Relaxed structures: Sc2Cu2In

In Sc2Cu2In, one Cu atom in 12 was replaced by Ni or Pt. All runs used one cell of 30 atoms, in which the atoms and the lattice relaxed.

Sc2Cu2In (P4/mbm), relaxed in r2SCAN+SOC (doubtful: the k-mesh, or the interpolation on it, may be too coarse):
{"group": "P4/mbm", "cell": {"a": 7.175, "c": 3.478}, "sites": [["Cu", "4h", 0.1235, 0.3765, 0.5], ["In", "2b", 0, 0, 0.5], ["Sc", "4g", 0.1676, 0.6676, 0]]}

Ni substituting for Cu in Sc2Cu2In (P4/mbm), 1 in 12, relaxed in r2SCAN:
{"group": "Amm2", "cell": {"a": 10.24, "b": 10.225, "c": 10.196}, "sites": [["Cu", "2a", 0, 0, 0.125], ["Cu", "4c", 0.3352, 0, 0.1232], ["Cu", "4c", 0.3381, 0, 0.8762], ["Cu", "4d", 0, 0.1231, 0.5007], ["Cu", "8f", 0.3285, 0.1235, 0.501], ["In", "4d", 0, 0.25, 0.7497], ["In", "8f", 0.3335, 0.2494, 0.2494], ["Ni", "2a", 0, 0, 0.8773], ["Sc", "2b", 0.5, 0, 0.3355], ["Sc", "2b", 0.5, 0, 0.6644], ["Sc", "4c", 0.1631, 0, 0.6735], ["Sc", "4c", 0.1663, 0, 0.3324], ["Sc", "4e", 0.5, 0.1694, 0.0007], ["Sc", "8f", 0.1634, 0.1635, 0.9959]]}

Ni substituting for Cu in Sc2Cu2In (P4/mbm), 1 in 12, relaxed in PBEsol:
{"group": "Amm2", "cell": {"a": 10.112, "b": 10.159, "c": 10.131}, "sites": [["Cu", "2a", 0, 0, 0.1251], ["Cu", "4c", 0.3361, 0, 0.1235], ["Cu", "4c", 0.3397, 0, 0.8761], ["Cu", "4d", 0, 0.1234, 0.5008], ["Cu", "8f", 0.3276, 0.1236, 0.5011], ["In", "4d", 0, 0.2498, 0.2495], ["In", "8f", 0.3335, 0.2493, 0.2494], ["Ni", "2a", 0, 0, 0.8774], ["Sc", "2b", 0.5, 0, 0.336], ["Sc", "2b", 0.5, 0, 0.6641], ["Sc", "4c", 0.1631, 0, 0.6744], ["Sc", "4c", 0.1662, 0, 0.3318], ["Sc", "4e", 0.5, 0.1706, 0.0006], ["Sc", "8f", 0.1637, 0.1636, 0.9956]]}

Ni substituting for Cu in Sc2Cu2In (P4/mbm), 1 in 12, relaxed in r2SCAN+SOC:
{"group": "Amm2", "cell": {"a": 10.248, "b": 10.22, "c": 10.19}, "sites": [["Cu", "2a", 0, 0, 0.125], ["Cu", "4c", 0.3351, 0, 0.1233], ["Cu", "4c", 0.3381, 0, 0.8762], ["Cu", "4d", 0, 0.1231, 0.5007], ["Cu", "8f", 0.3287, 0.1235, 0.501], ["In", "4d", 0, 0.25, 0.2497], ["In", "8f", 0.3334, 0.2494, 0.2494], ["Ni", "2a", 0, 0, 0.8772], ["Sc", "2b", 0.5, 0, 0.3354], ["Sc", "2b", 0.5, 0, 0.6646], ["Sc", "4c", 0.1631, 0, 0.6735], ["Sc", "4c", 0.1663, 0, 0.3324], ["Sc", "4e", 0.5, 0.1694, 0.0007], ["Sc", "8f", 0.1634, 0.1636, 0.9958]]}

Pt substituting for Cu in Sc2Cu2In (P4/mbm), 1 in 12, relaxed in r2SCAN:
{"group": "Amm2", "cell": {"a": 10.238, "b": 10.28, "c": 10.264}, "sites": [["Cu", "2a", 0, 0, 0.1317], ["Cu", "4c", 0.3325, 0, 0.123], ["Cu", "4c", 0.3333, 0, 0.8767], ["Cu", "4d", 0, 0.1224, 0.5001], ["Cu", "8f", 0.3351, 0.1232, 0.5003], ["In", "4d", 0, 0.2456, 0.2476], ["In", "8f", 0.3348, 0.2495, 0.2496], ["Pt", "2a", 0, 0, 0.876], ["Sc", "2b", 0.5, 0, 0.3327], ["Sc", "2b", 0.5, 0, 0.6677], ["Sc", "4c", 0.166, 0, 0.668], ["Sc", "4c", 0.1683, 0, 0.3343], ["Sc", "4e", 0.5, 0.1663, 0.0002], ["Sc", "8f", 0.1656, 0.1677, 0.9982]]}

Pt substituting for Cu in Sc2Cu2In (P4/mbm), 1 in 12, relaxed in PBEsol:
{"group": "Amm2", "cell": {"a": 10.116, "b": 10.211, "c": 10.192}, "sites": [["Cu", "2a", 0, 0, 0.1316], ["Cu", "4c", 0.3319, 0, 0.8766], ["Cu", "4c", 0.332, 0, 0.1232], ["Cu", "4d", 0, 0.1227, 0.5001], ["Cu", "8f", 0.3361, 0.1235, 0.5003], ["In", "4d", 0, 0.2457, 0.2477], ["In", "8f", 0.3347, 0.2495, 0.2495], ["Pt", "2a", 0, 0, 0.876], ["Sc", "2b", 0.5, 0, 0.3318], ["Sc", "2b", 0.5, 0, 0.6688], ["Sc", "4c", 0.1663, 0, 0.6679], ["Sc", "4c", 0.1684, 0, 0.3342], ["Sc", "4e", 0.5, 0.166, 0.9999], ["Sc", "8f", 0.1658, 0.1684, 0.9983]]}

Pt substituting for Cu in Sc2Cu2In (P4/mbm), 1 in 12, relaxed in r2SCAN+SOC:
{"group": "Amm2", "cell": {"a": 10.253, "b": 10.267, "c": 10.251}, "sites": [["Cu", "2a", 0, 0, 0.1314], ["Cu", "4c", 0.3323, 0, 0.1231], ["Cu", "4c", 0.3331, 0, 0.8766], ["Cu", "4d", 0, 0.1225, 0.5001], ["Cu", "8f", 0.3352, 0.1233, 0.5003], ["In", "4d", 0, 0.2457, 0.2477], ["In", "8f", 0.3347, 0.2496, 0.2496], ["Pt", "2a", 0, 0, 0.8759], ["Sc", "2b", 0.5, 0, 0.3325], ["Sc", "2b", 0.5, 0, 0.6677], ["Sc", "4c", 0.1658, 0, 0.6681], ["Sc", "4c", 0.1682, 0, 0.3343], ["Sc", "4e", 0.5, 0.1662, 0.0004], ["Sc", "8f", 0.1654, 0.1678, 0.9981]]}
